Relaxed structures: Hf3GaN2

In Hf3GaN2, one N atom in 16 was replaced by C, P or S. All runs used one cell of 48 atoms, in which the atoms and the lattice relaxed.

Hf3GaN2 (P63/mmc), relaxed in PBEsol:
{"group": "P6_3/mmc", "cell": {"a": 3.165, "c": 19.156}, "sites": [["Ga", "2b", 0, 0, 0.25], ["Hf", "2a", 0, 0, 0], ["Hf", "4f", "1/3", "2/3", 0.1356], ["N", "4f", "1/3", "2/3", 0.5676]]}

Hf3GaN2 (P63/mmc), relaxed in HSE06:
{"group": "P6_3/mmc", "cell": {"a": 3.181, "c": 19.33}, "sites": [["Ga", "2b", 0, 0, 0.25], ["Hf", "2a", 0, 0, 0], ["Hf", "4f", "1/3", "2/3", 0.6356], ["N", "4f", "1/3", "2/3", 0.0664]]}

C substituting for N in Hf3GaN2 (P63/mmc), 1 in 16, relaxed in r2SCAN:
{"group": "P3m1", "cell": {"a": 6.382, "c": 19.234}, "sites": [["C", "1a", 0, 0, 0.569], ["Ga", "1b", "1/3", "2/3", 0.2501], ["Ga", "1b", "1/3", "2/3", 0.7502], ["Ga", "3d", 0.3332, 0.1666, 0.25], ["Ga", "3d", 0.3357, 0.1678, 0.75], ["Hf", "1a", 0, 0, 0.1362], ["Hf", "1a", 0, 0, 0.3638], ["Hf", "1b", "1/3", "2/3", 0.0001], ["Hf", "1b", "1/3", "2/3", 0.4997], ["Hf", "1c", "2/3", "1/3", 0.6358], ["Hf", "1c", "2/3", "1/3", 0.8642], ["Hf", "3d", 0.1666, 0.3332, 0.8638], ["Hf", "3d", 0.1667, 0.3334, 0.6359], ["Hf", "3d", 0.3311, 0.1655, 0.5005], ["Hf", "3d", 0.3332, 0.1666, 0], ["Hf", "3d", 0.5, 0, 0.1363], ["Hf", "3d", 0.5002, 0.0005, 0.3637], ["N", "1a", 0, 0, 0.9332], ["N", "1c", "2/3", "1/3", 0.0668], ["N", "1c", "2/3", "1/3", 0.4316], ["N", "3d", 0.0002, 0.5001, 0.9333], ["N", "3d", 0.0007, 0.5004, 0.5672], ["N", "3d", 0.1667, 0.3333, 0.0668], ["N", "3d", 0.1676, 0.3352, 0.4324]]}

C substituting for N in Hf3GaN2 (P63/mmc), 1 in 16, relaxed in PBEsol:
{"group": "P3m1", "cell": {"a": 6.35, "c": 19.107}, "sites": [["C", "1a", 0, 0, 0.5697], ["Ga", "1b", "1/3", "2/3", 0.25], ["Ga", "1b", "1/3", "2/3", 0.7503], ["Ga", "3d", 0.3327, 0.1663, 0.25], ["Ga", "3d", 0.3356, 0.1678, 0.75], ["Hf", "1a", 0, 0, 0.1355], ["Hf", "1a", 0, 0, 0.3646], ["Hf", "1b", "1/3", "2/3", 0.0001], ["Hf", "1b", "1/3", "2/3", 0.4999], ["Hf", "1c", "2/3", "1/3", 0.635], ["Hf", "1c", "2/3", "1/3", 0.8648], ["Hf", "3d", 0.1666, 0.3331, 0.8645], ["Hf", "3d", 0.1668, 0.3337, 0.6353], ["Hf", "3d", 0.3319, 0.1659, 0.5002], ["Hf", "3d", 0.3333, 0.1666, 0.0001], ["Hf", "3d", 0.5, 0.0001, 0.1357], ["Hf", "3d", 0.5002, 0.0004, 0.3643], ["N", "1a", 0, 0, 0.9323], ["N", "1c", "2/3", "1/3", 0.0677], ["N", "1c", "2/3", "1/3", 0.4306], ["N", "3d", 0.0002, 0.5001, 0.9324], ["N", "3d", 0.0009, 0.5005, 0.568], ["N", "3d", 0.1667, 0.3334, 0.0677], ["N", "3d", 0.1677, 0.3354, 0.4316]]}

C substituting for N in Hf3GaN2 (P63/mmc), 1 in 16, relaxed in HSE06:
{"group": "P3m1", "cell": {"a": 6.38, "c": 19.29}, "sites": [["C", "1a", 0, 0, 0.5688], ["Ga", "1b", "1/3", "2/3", 0.25], ["Ga", "1b", "1/3", "2/3", 0.7502], ["Ga", "3d", 0.3332, 0.1666, 0.25], ["Ga", "3d", 0.3357, 0.1678, 0.75], ["Hf", "1a", 0, 0, 0.1356], ["Hf", "1a", 0, 0, 0.3644], ["Hf", "1b", "1/3", "2/3", 0.0001], ["Hf", "1b", "1/3", "2/3", 0.4996], ["Hf", "1c", "2/3", "1/3", 0.6352], ["Hf", "1c", "2/3", "1/3", 0.8647], ["Hf", "3d", 0.1666, 0.3332, 0.6353], ["Hf", "3d", 0.1666, 0.3332, 0.8645], ["Hf", "3d", 0.3312, 0.1656, 0.5005], ["Hf", "3d", 0.3332, 0.1666, 0], ["Hf", "3d", 0.5, 0, 0.1357], ["Hf", "3d", 0.5002, 0.0005, 0.3642], ["N", "1a", 0, 0, 0.9335], ["N", "1c", "2/3", "1/3", 0.0665], ["N", "1c", "2/3", "1/3", 0.4318], ["N", "3d", 0.0002, 0.5001, 0.9336], ["N", "3d", 0.0009, 0.5005, 0.5669], ["N", "3d", 0.1666, 0.3333, 0.0665], ["N", "3d", 0.1676, 0.3353, 0.4326]]}

P substituting for N in Hf3GaN2 (P63/mmc), 1 in 16, relaxed in r2SCAN:
{"group": "P3m1", "cell": {"a": 6.42, "c": 19.322}, "sites": [["Ga", "1b", "1/3", "2/3", 0.2485], ["Ga", "1b", "1/3", "2/3", 0.7567], ["Ga", "3d", 0.331, 0.1655, 0.2485], ["Ga", "3d", 0.3475, 0.1737, 0.7521], ["Hf", "1a", 0, 0, 0.1355], ["Hf", "1a", 0, 0, 0.3618], ["Hf", "1b", "1/3", "2/3", 0.0009], ["Hf", "1b", "1/3", "2/3", 0.501], ["Hf", "1c", "2/3", "1/3", 0.6332], ["Hf", "1c", "2/3", "1/3", 0.8679], ["Hf", "3d", 0.0004, 0.5002, 0.3613], ["Hf", "3d", 0.1658, 0.3315, 0.8655], ["Hf", "3d", 0.1795, 0.359, 0.6418], ["Hf", "3d", 0.333, 0.1665, 0.0009], ["Hf", "3d", 0.3429, 0.1715, 0.4941], ["Hf", "3d", 0.5, 0, 0.1358], ["N", "1a", 0, 0, 0.9347], ["N", "1c", "2/3", "1/3", 0.0672], ["N", "1c", "2/3", "1/3", 0.4281], ["N", "3d", 0.0018, 0.5009, 0.9347], ["N", "3d", 0.1666, 0.3333, 0.067], ["N", "3d", 0.1693, 0.3385, 0.4299], ["N", "3d", 0.5021, 0.0041, 0.5654], ["P", "1a", 0, 0, 0.5734]]}

P substituting for N in Hf3GaN2 (P63/mmc), 1 in 16, relaxed in PBEsol:
{"group": "P3m1", "cell": {"a": 6.387, "c": 19.196}, "sites": [["Ga", "1b", "1/3", "2/3", 0.2483], ["Ga", "1b", "1/3", "2/3", 0.7568], ["Ga", "3d", 0.3306, 0.1653, 0.2484], ["Ga", "3d", 0.3449, 0.1725, 0.7522], ["Hf", "1a", 0, 0, 0.1348], ["Hf", "1a", 0, 0, 0.3626], ["Hf", "1b", "1/3", "2/3", 0.0009], ["Hf", "1b", "1/3", "2/3", 0.5005], ["Hf", "1c", "2/3", "1/3", 0.6329], ["Hf", "1c", "2/3", "1/3", 0.8684], ["Hf", "3d", 0.001, 0.5005, 0.3617], ["Hf", "3d", 0.166, 0.3319, 0.8664], ["Hf", "3d", 0.1794, 0.3587, 0.6412], ["Hf", "3d", 0.333, 0.1665, 0.0009], ["Hf", "3d", 0.3442, 0.1721, 0.4943], ["Hf", "3d", 0.5001, 0.0001, 0.1351], ["N", "1a", 0, 0, 0.9337], ["N", "1c", "2/3", "1/3", 0.0681], ["N", "1c", "2/3", "1/3", 0.4268], ["N", "3d", 0.0015, 0.5008, 0.9338], ["N", "3d", 0.1667, 0.3335, 0.068], ["N", "3d", 0.1688, 0.3377, 0.4291], ["N", "3d", 0.5014, 0.0028, 0.5666], ["P", "1a", 0, 0, 0.5732]]}

P substituting for N in Hf3GaN2 (P63/mmc), 1 in 16, relaxed in HSE06:
{"group": "P3m1", "cell": {"a": 6.418, "c": 19.383}, "sites": [["Ga", "1b", "1/3", "2/3", 0.2486], ["Ga", "1b", "1/3", "2/3", 0.7566], ["Ga", "3d", 0.3313, 0.1656, 0.2485], ["Ga", "3d", 0.345, 0.1725, 0.7521], ["Hf", "1a", 0, 0, 0.135], ["Hf", "1a", 0, 0, 0.3624], ["Hf", "1b", "1/3", "2/3", 0.0009], ["Hf", "1b", "1/3", "2/3", 0.5012], ["Hf", "1c", "2/3", "1/3", 0.6328], ["Hf", "1c", "2/3", "1/3", 0.8681], ["Hf", "3d", 0.0001, 0.5, 0.1351], ["Hf", "3d", 0.0002, 0.5001, 0.362], ["Hf", "3d", 0.1659, 0.3318, 0.8662], ["Hf", "3d", 0.1795, 0.3589, 0.6411], ["Hf", "3d", 0.333, 0.1665, 0.0008], ["Hf", "3d", 0.3434, 0.1717, 0.4941], ["N", "1a", 0, 0, 0.935], ["N", "1c", "2/3", "1/3", 0.0668], ["N", "1c", "2/3", "1/3", 0.4285], ["N", "3d", 0.0014, 0.5007, 0.935], ["N", "3d", 0.1666, 0.3333, 0.0667], ["N", "3d", 0.1692, 0.3385, 0.4303], ["N", "3d", 0.5022, 0.0043, 0.5652], ["P", "1a", 0, 0, 0.5728]]}

S substituting for N in Hf3GaN2 (P63/mmc), 1 in 16, relaxed in r2SCAN:
{"group": "P3m1", "cell": {"a": 6.405, "c": 19.369}, "sites": [["Ga", "1b", "1/3", "2/3", 0.2483], ["Ga", "1b", "1/3", "2/3", 0.7569], ["Ga", "3d", 0.3294, 0.1647, 0.2484], ["Ga", "3d", 0.3462, 0.1731, 0.7524], ["Hf", "1a", 0, 0, 0.1353], ["Hf", "1a", 0, 0, 0.3622], ["Hf", "1b", "1/3", "2/3", 0.0011], ["Hf", "1b", "1/3", "2/3", 0.5009], ["Hf", "1c", "2/3", "1/3", 0.6332], ["Hf", "1c", "2/3", "1/3", 0.8678], ["Hf", "3d", 0, 0.5, 0.3615], ["Hf", "3d", 0.1657, 0.3315, 0.8658], ["Hf", "3d", 0.1797, 0.3594, 0.6421], ["Hf", "3d", 0.3331, 0.1666, 0.0009], ["Hf", "3d", 0.3462, 0.1731, 0.493], ["Hf", "3d", 0.5001, 0.0001, 0.1358], ["N", "1a", 0, 0, 0.935], ["N", "1c", "2/3", "1/3", 0.0672], ["N", "1c", "2/3", "1/3", 0.4277], ["N", "3d", 0.0019, 0.5009, 0.9349], ["N", "3d", 0.1667, 0.3333, 0.067], ["N", "3d", 0.1688, 0.3375, 0.4304], ["N", "3d", 0.502, 0.0041, 0.5651], ["S", "1a", 0, 0, 0.5722]]}

S substituting for N in Hf3GaN2 (P63/mmc), 1 in 16, relaxed in PBEsol:
{"group": "P3m1", "cell": {"a": 6.37, "c": 19.248}, "sites": [["Ga", "1b", "1/3", "2/3", 0.2482], ["Ga", "1b", "1/3", "2/3", 0.7567], ["Ga", "3d", 0.33, 0.165, 0.2484], ["Ga", "3d", 0.3441, 0.172, 0.7524], ["Hf", "1a", 0, 0, 0.1347], ["Hf", "1a", 0, 0, 0.3628], ["Hf", "1b", "1/3", "2/3", 0.001], ["Hf", "1b", "1/3", "2/3", 0.5003], ["Hf", "1c", "2/3", "1/3", 0.6328], ["Hf", "1c", "2/3", "1/3", 0.8683], ["Hf", "3d", 0.0006, 0.5003, 0.362], ["Hf", "3d", 0.166, 0.3319, 0.8665], ["Hf", "3d", 0.1792, 0.3585, 0.6415], ["Hf", "3d", 0.3331, 0.1666, 0.0009], ["Hf", "3d", 0.3463, 0.1731, 0.4935], ["Hf", "3d", 0.5001, 0.0001, 0.1351], ["N", "1a", 0, 0, 0.934], ["N", "1c", "2/3", "1/3", 0.068], ["N", "1c", "2/3", "1/3", 0.4269], ["N", "3d", 0.0015, 0.5008, 0.934], ["N", "3d", 0.1667, 0.3334, 0.068], ["N", "3d", 0.1682, 0.3365, 0.4295], ["N", "3d", 0.5015, 0.0029, 0.5663], ["S", "1a", 0, 0, 0.5722]]}

S substituting for N in Hf3GaN2 (P63/mmc), 1 in 16, relaxed in HSE06:
{"group": "P3m1", "cell": {"a": 6.402, "c": 19.426}, "sites": [["Ga", "1b", "1/3", "2/3", 0.2483], ["Ga", "1b", "1/3", "2/3", 0.7566], ["Ga", "3d", 0.3302, 0.1651, 0.2484], ["Ga", "3d", 0.344, 0.172, 0.7525], ["Hf", "1a", 0, 0, 0.1348], ["Hf", "1a", 0, 0, 0.3628], ["Hf", "1b", "1/3", "2/3", 0.0011], ["Hf", "1b", "1/3", "2/3", 0.501], ["Hf", "1c", "2/3", "1/3", 0.6328], ["Hf", "1c", "2/3", "1/3", 0.8681], ["Hf", "3d", 0.1659, 0.3318, 0.8665], ["Hf", "3d", 0.1796, 0.3591, 0.6413], ["Hf", "3d", 0.3332, 0.1666, 0.0009], ["Hf", "3d", 0.3463, 0.1732, 0.4931], ["Hf", "3d", 0.5001, 0.0001, 0.1352], ["Hf", "3d", 0.5002, 0.0004, 0.3623], ["N", "1a", 0, 0, 0.9352], ["N", "1c", "2/3", "1/3", 0.0668], ["N", "1c", "2/3", "1/3", 0.4282], ["N", "3d", 0.0016, 0.5008, 0.9351], ["N", "3d", 0.1667, 0.3333, 0.0667], ["N", "3d", 0.1688, 0.3376, 0.4307], ["N", "3d", 0.5021, 0.0042, 0.5649], ["S", "1a", 0, 0, 0.5717]]}
